La2ScAl3O9 (Cmmm)

This crystal was derived from La2YAl3O9 (Cmmm; itself made from LaAlO3 by substitution) by replacing Y by Sc.

Method
PBE: plane-wave DFT (Quantum ESPRESSO), gave the structure
SevenNet-0: machine-learned potential, relaxed for itself
LAK: meta-GGA DFT (VASP), at the PBE geometry

Computing times, on virtual CPUs of a shared server
Method | k-points | One run
PBE (Quantum ESPRESSO) | 6×6×7 | 10 min on 8 CPUs
LAK (VASP) | 6×6×7 | not given
SevenNet-0 | n/a | under 1 s on 1 CPU
One run is the wall time to compute the 15-atom cell from scratch, at fixed geometry with those k-points, plus any analysis of its bands, orbitals and charges, which differs between methods.

A machine-learned potential finds that this structure, once disturbed, distorts and gains at least 69 meV per atom.

Structure
The crystal is orthorhombic (Cmmm). Its primitive cell in extended XYZ format, in Å:
15
Lattice="-6.6913 -5.0358 0 8.3745 -0.008 0 0 0 3.7568" pbc="T T T"
O -1.554 -3.321 1.878
O -3.346 -2.518 0
O -0.782 -1.688 0
O 0 0 1.878
O 0.044 -4.163 0
O 2.465 -3.356 0
O 3.237 -1.723 1.878
O 1.639 -0.88 0
O 4.187 -0.004 0
Al -1.626 -3.345 0
Al 0 0 0
Al 3.309 -1.698 0
Sc 0.842 -2.522 1.878
La 5.908 -0.831 1.878
La -4.225 -4.213 1.878

Properties
Property | Method and value
Band gap (eV) | PBE gives 2.22, LAK gives 2.66
Formation energy (eV/atom) | PBE gives −3.117, SevenNet-0 gives −3.189
Volume per atom (Å³) | PBE gives 10.58, SevenNet-0 gives 10.63
Harmonic-mean electron mass (m_e) | LAK gives 0.978
Harmonic-mean hole mass (m_e) | LAK gives 0.86

In PBE the gap is indirect; the valence edge is mainly O p; the conduction edge is mainly Sc d.

Stability
At 0 K, local-orbital PBE in the program CP2K finds it unstable, with imaginary vibration at the zone centre (down to 227i cm⁻¹).